Relaxed structures from a DFT study of interstitial Li in GeSi (F-43m)

They can include metastable forms and reference structures, such as a clean host or a free molecule. Learned potentials proposed many of the starting structures, and made any amorphous part.

A periodic cell (Ge27LiSi27, charge +1), relaxed in r2SCAN:
55
Lattice="-8.3202 0 8.3202 0 8.3202 8.3202 -8.3202 8.3202 0" pbc="T T T"
Ge -2.751 2.77 0.018
Ge -5.534 2.784 2.788
Ge -8.307 5.559 2.78
Ge -11.076 8.327 2.781
Ge -5.545 8.32 2.778
Ge -8.312 11.091 2.779
Si -4.149 4.175 4.172
Si -6.92 6.941 4.173
Si -9.703 9.725 4.172
Ge -8.311 8.33 5.54
Ge -8.305 2.771 5.567
Ge -11.032 5.603 5.606
Ge -5.534 5.553 5.557
Ge -13.861 8.327 5.563
Ge -2.752 8.319 5.572
Ge -11.085 11.104 5.556
Ge -5.578 11.054 5.606
Si -6.918 4.173 6.941
Si -4.149 6.938 6.944
Si -12.472 9.726 6.938
Si -9.702 12.494 6.94
Si -9.663 6.984 6.983
Si -6.956 9.688 6.98
Ge -8.312 5.533 8.332
Ge -13.861 5.559 8.335
Ge -16.626 8.322 8.333
Ge -11.105 8.332 8.334
Ge -5.513 8.332 8.333
Ge -13.865 11.092 8.329
Ge -8.309 11.122 8.333
Ge -11.075 13.88 8.333
Si -9.701 4.172 9.727
Si -12.469 6.941 9.723
Si -6.963 6.987 9.68
Si -15.245 9.714 9.717
Si -9.666 9.692 9.688
Si -4.146 9.726 9.729
Si -12.473 12.493 9.699
Si -6.916 12.495 9.725
Si -9.692 15.268 9.719
Ge -11.084 5.554 11.108
Ge -5.589 5.605 11.051
Ge -8.312 8.331 11.127
Ge -11.044 11.057 11.066
Si -9.698 6.938 12.496
Si -12.469 9.688 12.497
Si -6.915 9.725 12.493
Si -15.259 12.491 12.489
Li -12.475 12.469 12.513
Si -9.675 12.491 12.495
Si -12.471 15.28 12.49
Ge -16.628 13.877 13.887
Si -9.69 9.715 15.271
Si -12.465 12.488 15.289
Si -15.241 15.266 15.267

A periodic cell (Ge27LiSi27, charge +1), relaxed in r2SCAN:
55
Lattice="-8.3202 0 8.3202 0 8.3202 8.3202 -8.3202 8.3202 0" pbc="T T T"
Ge -0.035 0.028 0.038
Ge -2.736 2.728 0.044
Ge -5.543 5.542 0.02
Ge -2.743 0.026 2.746
Ge -0.039 2.73 2.74
Ge -5.55 2.776 2.78
Ge -8.316 5.542 2.783
Ge -2.78 5.544 2.783
Ge -5.547 8.31 2.784
Si -4.163 4.161 4.165
Si -6.931 6.93 4.166
Si -9.709 9.705 4.186
Ge -8.318 2.776 5.549
Ge -5.548 5.539 5.549
Ge -0.018 5.545 5.546
Ge -2.782 8.311 5.548
Ge -5.547 11.076 5.55
Ge -5.55 0.022 5.551
Ge -2.778 2.776 5.552
Ge -11.078 5.541 5.554
Ge -8.314 8.309 5.551
Si -6.932 4.162 6.934
Si -9.706 6.943 6.943
Si -4.164 6.931 6.933
Si -12.472 9.714 6.946
Si -6.941 9.709 6.942
Si -9.709 12.479 6.943
Ge -5.547 2.776 8.319
Ge -8.315 5.544 8.316
Ge -2.78 5.544 8.317
Ge -11.091 8.32 8.326
Ge -5.55 8.31 8.315
Ge -8.323 11.09 8.323
Si -9.707 4.185 9.711
Si -12.473 6.944 9.713
Si -6.943 6.945 9.706
Si -15.233 9.706 9.71
Si -9.709 9.714 9.708
Si -4.184 9.704 9.712
Si -12.474 12.477 9.707
Si -6.942 12.478 9.71
Si -9.708 15.236 9.712
Ge -5.552 5.543 11.076
Ge -8.326 8.322 11.091
Ge -11.094 11.089 11.094
Si -15.305 12.432 12.433
Si -12.44 15.297 12.443
Si -9.711 6.945 12.475
Si -12.476 9.708 12.476
Si -6.944 9.714 12.474
Si -9.707 12.476 12.476
Li -13.877 13.886 13.862
Si -9.707 9.705 15.236
Si -12.429 12.429 15.309
Si -15.297 15.3 15.303

A periodic cell (Ge64LiSi64, charge +1), relaxed in r2SCAN:
129
Lattice="-11.0936 0 11.0936 0 11.0936 11.0936 -11.0936 11.0936 0" pbc="T T T"
Ge -0.006 0.005 0.008
Ge -2.767 2.767 0.006
Ge -5.537 5.538 0.003
Ge -8.329 8.327 0.003
Ge -2.767 0.006 2.767
Ge -5.546 2.774 2.774
Ge -0.006 2.767 2.768
Ge -8.319 5.545 2.773
Ge -2.775 5.543 2.775
Ge -11.094 8.319 2.775
Ge -5.547 8.318 2.772
Ge -8.322 11.093 2.776
Si -4.163 4.161 4.163
Si -6.934 6.933 4.159
Si -9.705 9.703 4.162
Si -12.48 12.48 4.164
Ge -5.539 0.001 5.54
Ge -8.318 2.77 5.547
Ge -2.774 2.775 5.546
Ge -11.095 5.547 5.549
Ge -5.549 5.549 5.549
Ge -0.003 5.538 5.538
Ge -13.864 8.329 5.54
Ge -8.319 8.318 5.55
Ge -2.771 8.318 5.547
Ge -11.092 11.093 5.545
Ge -5.546 11.095 5.547
Ge -8.329 13.863 5.538
Si -6.933 4.158 6.934
Si -9.708 6.933 6.935
Si -4.159 6.933 6.934
Si -12.477 9.707 6.932
Si -6.933 9.708 6.933
Si -15.253 12.48 6.932
Si -9.707 12.477 6.933
Si -12.48 15.252 6.933
Ge -8.328 0.002 8.328
Ge -11.094 2.774 8.322
Ge -5.547 2.77 8.318
Ge -13.862 5.537 8.329
Ge -8.318 5.548 8.319
Ge -2.772 5.545 8.319
Ge -11.096 8.319 8.321
Ge -5.549 8.318 8.319
Ge -0.001 8.327 8.329
Ge -13.858 11.101 8.314
Ge -8.321 11.094 8.32
Ge -2.775 11.092 8.323
Ge -11.103 13.855 8.315
Ge -5.538 13.863 8.331
Ge -16.593 8.365 8.366
Ge -8.368 16.59 8.369
Si -9.704 4.16 9.704
Si -12.478 6.931 9.709
Si -6.934 6.933 9.709
Si -15.219 9.741 9.742
Si -9.704 9.702 9.704
Si -4.161 9.703 9.705
Si -18.029 12.482 9.707
Si -12.481 12.478 9.714
Si -6.933 12.477 9.707
Si -9.743 15.215 9.745
Si -15.258 15.255 9.702
Si -12.483 18.027 9.705
Ge -8.321 2.774 11.094
Ge -11.093 5.543 11.092
Ge -5.548 5.546 11.095
Ge -13.857 8.315 11.103
Ge -8.321 8.319 11.096
Ge -2.775 8.319 11.095
Ge -16.65 11.101 11.102
Ge -11.09 11.088 11.09
Ge -5.544 11.093 11.092
Ge -13.873 13.871 11.089
Ge -8.315 13.855 11.105
Ge -11.103 16.649 11.103
Si -12.48 4.162 12.48
Si -15.251 6.931 12.482
Si -9.709 6.93 12.478
Si -18.029 9.705 12.484
Si -12.48 9.713 12.482
Si -6.932 9.707 12.477
Si -20.797 12.479 12.481
Si -15.248 12.476 12.478
Si -9.714 12.477 12.482
Si -4.163 12.48 12.48
Si -12.479 15.246 12.478
Si -18.027 15.252 12.479
Si -6.933 15.252 12.481
Si -15.255 18.026 12.48
Si -9.705 18.026 12.484
Si -12.48 20.795 12.481
Ge -8.33 5.537 13.864
Ge -11.102 8.313 13.858
Ge -5.539 8.33 13.865
Ge -13.871 11.089 13.872
Ge -8.313 11.101 13.859
Ge -16.646 13.856 13.857
Ge -11.089 13.871 13.872
Ge -13.857 16.645 13.857
Si -9.742 9.741 15.22
Si -12.476 12.476 15.247
Si -20.808 15.244 15.246
Si -15.217 15.216 15.218
Si -18.027 18.025 15.229
Si -15.245 20.808 15.246
Si -12.482 6.931 15.252
Si -15.257 9.701 15.257
Si -18.027 12.478 15.254
Si -6.931 12.48 15.253
Si -9.703 15.255 15.259
Si -12.479 18.026 15.255
Ge -8.365 8.364 16.594
Ge -13.856 13.854 16.645
Ge -16.595 16.592 16.593
Ge -11.102 11.099 16.651
Si -12.483 9.704 18.03
Si -15.253 12.478 18.028
Si -9.707 12.482 18.029
Si -18.026 15.227 18.027
Si -12.479 15.251 18.027
Si -20.823 18.025 18.027
Li -18.03 18.009 18.041
Si -15.229 18.024 18.027
Si -18.027 20.822 18.027
Si -12.48 12.479 20.798
Si -15.245 15.246 20.808
Si -18.027 18.025 20.825
Si -20.807 20.807 20.808

A periodic cell (Ge27LiSi27, charge +1), relaxed in HSE06:
55
Lattice="-8.3202 0 8.3202 0 8.3202 8.3202 -8.3202 8.3202 0" pbc="T T T"
Ge -2.751 2.77 0.018
Ge -5.534 2.784 2.788
Ge -8.307 5.559 2.78
Ge -11.076 8.327 2.781
Ge -5.545 8.32 2.778
Ge -8.312 11.091 2.779
Si -4.149 4.175 4.172
Si -6.92 6.941 4.173
Si -9.703 9.725 4.172
Ge -8.311 8.33 5.54
Ge -8.305 2.771 5.567
Ge -11.032 5.603 5.606
Ge -5.534 5.553 5.557
Ge -13.861 8.327 5.563
Ge -2.752 8.319 5.572
Ge -11.085 11.104 5.556
Ge -5.578 11.054 5.606
Si -6.918 4.173 6.941
Si -4.149 6.938 6.944
Si -12.472 9.726 6.938
Si -9.702 12.494 6.94
Si -9.663 6.984 6.983
Si -6.956 9.688 6.98
Ge -8.312 5.533 8.332
Ge -13.861 5.559 8.335
Ge -16.626 8.322 8.333
Ge -11.105 8.332 8.334
Ge -5.513 8.332 8.333
Ge -13.865 11.092 8.329
Ge -8.309 11.122 8.333
Ge -11.075 13.88 8.333
Si -9.701 4.172 9.727
Si -12.469 6.941 9.723
Si -6.963 6.987 9.68
Si -15.245 9.714 9.717
Si -9.666 9.692 9.688
Si -4.146 9.726 9.729
Si -12.473 12.493 9.699
Si -6.916 12.495 9.725
Si -9.692 15.268 9.719
Ge -11.084 5.554 11.108
Ge -5.589 5.605 11.051
Ge -8.312 8.331 11.127
Ge -11.044 11.057 11.066
Si -9.698 6.938 12.496
Si -12.469 9.688 12.497
Si -6.915 9.725 12.493
Si -15.259 12.491 12.489
Li -12.475 12.469 12.513
Si -9.675 12.491 12.495
Si -12.471 15.28 12.49
Ge -16.628 13.877 13.887
Si -9.69 9.715 15.271
Si -12.465 12.488 15.289
Si -15.241 15.266 15.267

A periodic cell (Ge27LiSi27, net moment 1 μB), relaxed in HSE06:
55
Lattice="-8.3202 0 8.3202 0 8.3202 8.3202 -8.3202 8.3202 0" pbc="T T T"
Ge -2.755 2.768 0.017
Ge -5.541 5.554 0.014
Ge -8.308 8.321 0.013
Ge -5.534 2.781 2.788
Ge -8.307 5.554 2.781
Ge -2.764 5.552 2.789
Ge -11.076 8.322 2.781
Ge -5.542 8.319 2.78
Ge -8.312 11.09 2.781
Si -4.148 4.177 4.173
Si -6.919 6.945 4.173
Si -9.702 9.727 4.172
Ge -8.307 8.327 5.541
Ge -8.305 2.769 5.566
Ge -11.03 5.598 5.612
Ge -5.533 5.552 5.557
Ge -13.861 8.322 5.565
Ge -2.755 8.319 5.568
Ge -5.58 11.043 5.605
Ge -11.084 11.101 5.558
Ge -8.309 13.873 5.566
Si -6.917 4.176 6.941
Si -4.148 6.945 6.943
Si -12.47 9.727 6.939
Si -9.7 12.499 6.942
Si -9.66 6.99 6.984
Si -6.958 9.696 6.983
Ge -8.312 5.529 8.332
Ge -11.102 8.328 8.336
Ge -5.516 8.327 8.331
Ge -13.862 11.089 8.329
Ge -8.31 11.116 8.333
Ge -11.076 13.874 8.332
Si -9.701 4.175 9.727
Si -12.47 6.945 9.724
Si -6.963 6.991 9.679
Si -15.244 9.719 9.718
Si -9.662 9.698 9.687
Si -4.148 9.727 9.727
Si -12.471 12.496 9.701
Si -6.918 12.498 9.724
Si -9.692 15.269 9.718
Ge -5.592 5.598 11.049
Ge -8.313 8.327 11.126
Ge -11.042 11.047 11.063
Si -9.698 6.945 12.496
Si -12.469 9.701 12.495
Si -6.916 9.726 12.494
Si -15.258 12.495 12.492
Li -12.473 12.47 12.507
Si -9.678 12.495 12.494
Si -12.47 15.277 12.491
Si -9.692 9.718 15.27
Si -12.467 12.494 15.286
Si -15.244 15.269 15.269

A periodic cell (Ge27LiSi27, charge +1), relaxed in DD-RSH-CAM:
55
Lattice="-8.3202 0 8.3202 0 8.3202 8.3202 -8.3202 8.3202 0" pbc="T T T"
Ge -2.751 2.77 0.018
Ge -5.534 2.784 2.788
Ge -8.307 5.559 2.78
Ge -11.076 8.327 2.781
Ge -5.545 8.32 2.778
Ge -8.312 11.091 2.779
Si -4.149 4.175 4.172
Si -6.92 6.941 4.173
Si -9.703 9.725 4.172
Ge -8.311 8.33 5.54
Ge -8.305 2.771 5.567
Ge -11.032 5.603 5.606
Ge -5.534 5.553 5.557
Ge -13.861 8.327 5.563
Ge -2.752 8.319 5.572
Ge -11.085 11.104 5.556
Ge -5.578 11.054 5.606
Si -6.918 4.173 6.941
Si -4.149 6.938 6.944
Si -12.472 9.726 6.938
Si -9.702 12.494 6.94
Si -9.663 6.984 6.983
Si -6.956 9.688 6.98
Ge -8.312 5.533 8.332
Ge -13.861 5.559 8.335
Ge -16.626 8.322 8.333
Ge -11.105 8.332 8.334
Ge -5.513 8.332 8.333
Ge -13.865 11.092 8.329
Ge -8.309 11.122 8.333
Ge -11.075 13.88 8.333
Si -9.701 4.172 9.727
Si -12.469 6.941 9.723
Si -6.963 6.987 9.68
Si -15.245 9.714 9.717
Si -9.666 9.692 9.688
Si -4.146 9.726 9.729
Si -12.473 12.493 9.699
Si -6.916 12.495 9.725
Si -9.692 15.268 9.719
Ge -11.084 5.554 11.108
Ge -5.589 5.605 11.051
Ge -8.312 8.331 11.127
Ge -11.044 11.057 11.066
Si -9.698 6.938 12.496
Si -12.469 9.688 12.497
Si -6.915 9.725 12.493
Si -15.259 12.491 12.489
Li -12.475 12.469 12.513
Si -9.675 12.491 12.495
Si -12.471 15.28 12.49
Ge -16.628 13.877 13.887
Si -9.69 9.715 15.271
Si -12.465 12.488 15.289
Si -15.241 15.266 15.267

A periodic cell (Ge27LiSi27, net moment 1 μB), relaxed in DD-RSH-CAM:
55
Lattice="-8.3202 0 8.3202 0 8.3202 8.3202 -8.3202 8.3202 0" pbc="T T T"
Ge -2.755 2.768 0.017
Ge -5.541 5.554 0.014
Ge -8.308 8.321 0.013
Ge -5.534 2.781 2.788
Ge -8.307 5.554 2.781
Ge -2.764 5.552 2.789
Ge -11.076 8.322 2.781
Ge -5.542 8.319 2.78
Ge -8.312 11.09 2.781
Si -4.148 4.177 4.173
Si -6.919 6.945 4.173
Si -9.702 9.727 4.172
Ge -8.307 8.327 5.541
Ge -8.305 2.769 5.566
Ge -11.03 5.598 5.612
Ge -5.533 5.552 5.557
Ge -13.861 8.322 5.565
Ge -2.755 8.319 5.568
Ge -5.58 11.043 5.605
Ge -11.084 11.101 5.558
Ge -8.309 13.873 5.566
Si -6.917 4.176 6.941
Si -4.148 6.945 6.943
Si -12.47 9.727 6.939
Si -9.7 12.499 6.942
Si -9.66 6.99 6.984
Si -6.958 9.696 6.983
Ge -8.312 5.529 8.332
Ge -11.102 8.328 8.336
Ge -5.516 8.327 8.331
Ge -13.862 11.089 8.329
Ge -8.31 11.116 8.333
Ge -11.076 13.874 8.332
Si -9.701 4.175 9.727
Si -12.47 6.945 9.724
Si -6.963 6.991 9.679
Si -15.244 9.719 9.718
Si -9.662 9.698 9.687
Si -4.148 9.727 9.727
Si -12.471 12.496 9.701
Si -6.918 12.498 9.724
Si -9.692 15.269 9.718
Ge -5.592 5.598 11.049
Ge -8.313 8.327 11.126
Ge -11.042 11.047 11.063
Si -9.698 6.945 12.496
Si -12.469 9.701 12.495
Si -6.916 9.726 12.494
Si -15.258 12.495 12.492
Li -12.473 12.47 12.507
Si -9.678 12.495 12.494
Si -12.47 15.277 12.491
Si -9.692 9.718 15.27
Si -12.467 12.494 15.286
Si -15.244 15.269 15.269
